Relaxed structures: NbPO5

Shear strain was applied to NbPO5 between [001] and [100]. The strain is the decrease of the right angle between them, in hundredths of a radian. Only the atoms relaxed in the strained cells.

NbPO5 (P4/nmm), +2.25% shear strain between [001] and [100], relaxed in PBE (VASP):
{"group": "P2_1/m", "cell": {"a": 4.193, "b": 6.481, "c": 6.481, "beta": 91.29}, "sites": [["Nb", "2e", 0.2219, 0.75, 0.2458], ["O", "2e", 0.1979, 0.25, 0.7558], ["O", "2e", 0.2877, 0.75, 0.9413], ["O", "2e", 0.2912, 0.75, 0.5516], ["O", "4f", 0.2898, 0.0551, 0.2466], ["P", "2e", 0.4999, 0.75, 0.7503]]}

NbPO5 (P4/nmm), +4.5% shear strain between [001] and [100], relaxed in PBE (VASP):
{"group": "P2_1/m", "cell": {"a": 4.194, "b": 6.481, "c": 6.482, "beta": 92.58}, "sites": [["Nb", "2e", 0.222, 0.75, 0.2416], ["O", "2e", 0.1978, 0.25, 0.7615], ["O", "2e", 0.2856, 0.75, 0.9376], ["O", "2e", 0.2927, 0.75, 0.5481], ["O", "4f", 0.2902, 0.055, 0.2432], ["P", "2e", 0.4995, 0.75, 0.7506]]}

NbPO5 (P4/nmm), +6.75% shear strain between [001] and [100], relaxed in PBE (VASP):
{"group": "P2_1/m", "cell": {"a": 4.195, "b": 6.481, "c": 6.484, "beta": 93.87}, "sites": [["Nb", "2e", 0.2223, 0.75, 0.2375], ["O", "2e", 0.1975, 0.25, 0.7672], ["O", "2e", 0.2832, 0.75, 0.9338], ["O", "2e", 0.2941, 0.75, 0.5446], ["O", "4f", 0.291, 0.0549, 0.2398], ["P", "2e", 0.4988, 0.75, 0.7508]]}
